Relaxed structures: CdHgSe2

A uniaxial stress strained CdHgSe2 along [1-100]. Positive strain is tensile. The atoms and the rest of the lattice relaxed, so that the only stress is the imposed one.

CdHgSe2 (P3m1), relaxed in optB88-vdW (CP2K):
{"group": "P3m1", "cell": {"a": 4.421, "c": 7.236}, "sites": [["Cd", "1a", 0, 0, 0.4987], ["Hg", "1c", "2/3", "1/3", 0.002], ["Se", "1a", 0, 0, 0.872], ["Se", "1c", "2/3", "1/3", 0.379]]}

CdHgSe2 (P3m1), -2.4% uniaxial strain along [1-100], relaxed in PBE (VASP):
{"group": "Cm", "cell": {"a": 7.46, "b": 4.468, "c": 7.235, "beta": 90.07}, "sites": [["Cd", "2a", 0.4985, 0.5, 0.4997], ["Hg", "2a", 0.1682, 0.5, 0.0023], ["Se", "2a", 0.0067, 0, 0.8725], ["Se", "2a", 0.1599, 0.5, 0.3771]]}

CdHgSe2 (P3m1), -2.4% uniaxial strain along [1-100], relaxed in optB88-vdW (CP2K):
{"group": "Cm", "cell": {"a": 7.475, "b": 4.483, "c": 7.267, "beta": 90.09}, "sites": [["Cd", "2a", 0.4978, 0.5, 0.4996], ["Hg", "2a", 0.169, 0.5, 0.0033], ["Se", "2a", 0.0079, 0, 0.8708], ["Se", "2a", 0.1587, 0.5, 0.3779]]}

CdHgSe2 (P3m1), -1.2% uniaxial strain along [1-100], relaxed in PBE (VASP):
{"group": "Cm", "cell": {"a": 7.552, "b": 4.441, "c": 7.219, "beta": 90.04}, "sites": [["Cd", "2a", 0.4995, 0.5, 0.4992], ["Hg", "2a", 0.1672, 0.5, 0.0017], ["Se", "2a", 0.0031, 0, 0.8731], ["Se", "2a", 0.1635, 0.5, 0.3778]]}

CdHgSe2 (P3m1), -1.2% uniaxial strain along [1-100], relaxed in optB88-vdW (CP2K):
{"group": "Cm", "cell": {"a": 7.567, "b": 4.452, "c": 7.253, "beta": 90.04}, "sites": [["Cd", "2a", 0.499, 0.5, 0.4992], ["Hg", "2a", 0.1677, 0.5, 0.0027], ["Se", "2a", 0.0038, 0, 0.8714], ["Se", "2a", 0.1629, 0.5, 0.3784]]}

CdHgSe2 (P3m1), +1.2% uniaxial strain along [1-100], relaxed in PBE (VASP):
{"group": "Cm", "cell": {"a": 7.735, "b": 4.386, "c": 7.184, "beta": 90.03}, "sites": [["Cd", "2a", 0.4996, 0.5, 0.4981], ["Hg", "2a", 0.3337, 0, 0.0004], ["Se", "2a", 0.0029, 0, 0.8742], ["Se", "2a", 0.3305, 0, 0.3789]]}

CdHgSe2 (P3m1), +1.2% uniaxial strain along [1-100], relaxed in optB88-vdW (CP2K):
{"group": "Cm", "cell": {"a": 7.75, "b": 4.392, "c": 7.218, "beta": 90.04}, "sites": [["Cd", "2a", 0.4992, 0.5, 0.4982], ["Hg", "2a", 0.3341, 0, 0.0014], ["Se", "2a", 0.0034, 0, 0.8725], ["Se", "2a", 0.33, 0, 0.3796]]}

CdHgSe2 (P3m1), +2.4% uniaxial strain along [1-100], relaxed in PBE (VASP):
{"group": "Cm", "cell": {"a": 7.827, "b": 4.362, "c": 7.164, "beta": 90.06}, "sites": [["Cd", "2a", 0.499, 0.5, 0.4976], ["Hg", "2a", 0.3343, 0, 0.9998], ["Se", "2a", 0.0057, 0, 0.8748], ["Se", "2a", 0.3278, 0, 0.3795]]}

CdHgSe2 (P3m1), +2.4% uniaxial strain along [1-100], relaxed in optB88-vdW (CP2K):
{"group": "Cm", "cell": {"a": 7.842, "b": 4.365, "c": 7.197, "beta": 90.07}, "sites": [["Cd", "2a", 0.4986, 0.5, 0.4976], ["Hg", "2a", 0.3346, 0, 0.0008], ["Se", "2a", 0.0064, 0, 0.8731], ["Se", "2a", 0.327, 0, 0.3802]]}

CdHgSe2 (P3m1), +2.4% uniaxial strain along [1-100], other dimensions held, relaxed in PBE (VASP):
{"group": "Cm", "cell": {"a": 7.827, "b": 4.413, "c": 7.202, "beta": 90.0}, "sites": [["Cd", "2a", 0.4994, 0.5, 0.5024], ["Hg", "2a", 0.3339, 0, 0.0003], ["Se", "2a", 0.0037, 0, 0.1251], ["Se", "2a", 0.3298, 0, 0.6204]]}

CdHgSe2 (P3m1), +2.4% uniaxial strain along [1-100], other dimensions held, relaxed in optB88-vdW (CP2K):
{"group": "Cm", "cell": {"a": 7.842, "b": 4.422, "c": 7.236, "beta": 90.0}, "sites": [["Cd", "2a", 0.4991, 0.5, 0.5024], ["Hg", "2a", 0.334, 0, 0.9994], ["Se", "2a", 0.0041, 0, 0.1267], ["Se", "2a", 0.3294, 0, 0.6197]]}
